Computed properties of Ta2V3CN4 (Cm)

Ta2V3CN4 was modelled from Ta2Nb3CN4 (Cm; itself made from NbN by substitution) by replacing Nb by V.

The geometry is from PBEsol (Quantum ESPRESSO, 50 Ry cutoff) under symmetry constraints. Values from the machine-learned potential PET-MAD-S 1.6 follow a separate relaxation.

Computing times, on virtual CPUs of a shared server
Method | k-points | One run
PBEsol (Quantum ESPRESSO) | 11×11×3 | 4 min on 8 CPUs
r2SCAN+rVV10 (VASP) | 11×11×3 | not given
PET-MAD-S 1.6 | n/a | under 1 s on 1 CPU
One run is the wall time to compute the 10-atom cell from scratch, at fixed geometry with those k-points, plus any analysis of its bands, orbitals and charges, which differs between methods.

The density of states is a broadened average over interpolated bands, and can be 20% or more from the value at the Fermi level itself. The formation energy's elemental references include diamond-cubic C.

data_Ta2V3CN4
_symmetry_space_group_name_H-M 'Cm'
_symmetry_Int_Tables_number 8
_cell_length_a 7.332
_cell_length_b 2.842
_cell_length_c 9.512
_cell_angle_alpha 90
_cell_angle_beta 107.39
_cell_angle_gamma 90
loop_
_atom_site_label
_atom_site_fract_x
_atom_site_fract_y
_atom_site_fract_z
C1 0.6029 0 0.0673
N1 0.8016 0 0.8741
N2 0.0004 0 0.6747
N3 0.1991 0 0.4639
N4 0.3981 0 0.2562
V1 0.5006 0 0.8421
V2 0.0971 0 0.222
V3 0.3004 0 0.0332
Ta1 0.7022 0 0.6415
Ta2 0.8976 0 0.425

Property | PBEsol | PET-MAD-S 1.6
Formation energy (eV/atom) | −1.114 | −1.175
Volume per atom (Å³) | 9.46 | 9.64
Bulk modulus (GPa) | n/a | 298
Density of states at E_F (states/eV per atom) | 0.46 | n/a

It has no band gap in PBEsol, and the states at the Fermi level are mainly V d.

At 0 K, PET-MAD-S 1.6 finds no imaginary vibration in a supercell of 40 atoms.